Relaxed structures: LiInO2

Biaxial strain was applied to LiInO2 in the (001) plane. Positive strain is tensile. The atoms and the rest of the lattice relaxed, so that the only stress is the imposed one.

LiInO2 (I41/amd), relaxed in LDA (SIESTA):
{"group": "I4_1/amd", "origin": 2, "cell": {"a": 4.334, "c": 9.106}, "sites": [["In", "4b", 0, 0.25, 0.375], ["Li", "4a", 0, 0.25, 0.875], ["O", "8e", 0, 0.25, 0.1373]]}

LiInO2 (I41/amd), +1.2% biaxial strain in the (001) plane, relaxed in PBEsol (VASP):
{"group": "I4_1/amd", "origin": 2, "cell": {"a": 4.391, "c": 9.106}, "sites": [["In", "4b", 0, 0.25, 0.375], ["Li", "4a", 0, 0.25, 0.875], ["O", "8e", 0, 0.25, 0.1376]]}

LiInO2 (I41/amd), +1.2% biaxial strain in the (001) plane, relaxed in LDA (SIESTA):
{"group": "I4_1/amd", "origin": 2, "cell": {"a": 4.386, "c": 8.972}, "sites": [["In", "4b", 0, 0.25, 0.375], ["Li", "4a", 0, 0.25, 0.875], ["O", "8e", 0, 0.25, 0.1353]]}

LiInO2 (I41/amd), +2.4% biaxial strain in the (001) plane, relaxed in PBEsol (VASP):
{"group": "I4_1/amd", "origin": 2, "cell": {"a": 4.443, "c": 8.967}, "sites": [["In", "4b", 0, 0.25, 0.375], ["Li", "4a", 0, 0.25, 0.875], ["O", "8e", 0, 0.25, 0.1356]]}

LiInO2 (I41/amd), +2.4% biaxial strain in the (001) plane, relaxed in LDA (SIESTA):
{"group": "I4_1/amd", "origin": 2, "cell": {"a": 4.438, "c": 8.852}, "sites": [["In", "4b", 0, 0.25, 0.375], ["Li", "4a", 0, 0.25, 0.875], ["O", "8e", 0, 0.25, 0.1338]]}

LiInO2 (I41/amd), +3.6% biaxial strain in the (001) plane, relaxed in PBEsol (VASP):
{"group": "I4_1/amd", "origin": 2, "cell": {"a": 4.495, "c": 8.846}, "sites": [["In", "4b", 0, 0.25, 0.375], ["Li", "4a", 0, 0.25, 0.875], ["O", "8e", 0, 0.25, 0.1341]]}

LiInO2 (I41/amd), +3.6% biaxial strain in the (001) plane, relaxed in LDA (SIESTA):
{"group": "I4_1/amd", "origin": 2, "cell": {"a": 4.49, "c": 8.746}, "sites": [["In", "4b", 0, 0.25, 0.375], ["Li", "4a", 0, 0.25, 0.875], ["O", "8e", 0, 0.25, 0.1324]]}

LiInO2 (I41/amd), +3.6% biaxial strain in the (001) plane, other dimensions held, relaxed in PBEsol (VASP):
{"group": "I4_1/amd", "origin": 2, "cell": {"a": 4.495, "c": 9.27}, "sites": [["In", "4b", 0, 0.25, 0.375], ["Li", "4a", 0, 0.25, 0.875], ["O", "8e", 0, 0.25, 0.1423]]}

LiInO2 (I41/amd), +3.6% biaxial strain in the (001) plane, other dimensions held, relaxed in LDA (SIESTA):
{"group": "I4_1/amd", "origin": 2, "cell": {"a": 4.49, "c": 9.106}, "sites": [["In", "4b", 0, 0.25, 0.375], ["Li", "4a", 0, 0.25, 0.875], ["O", "8e", 0, 0.25, 0.1396]]}
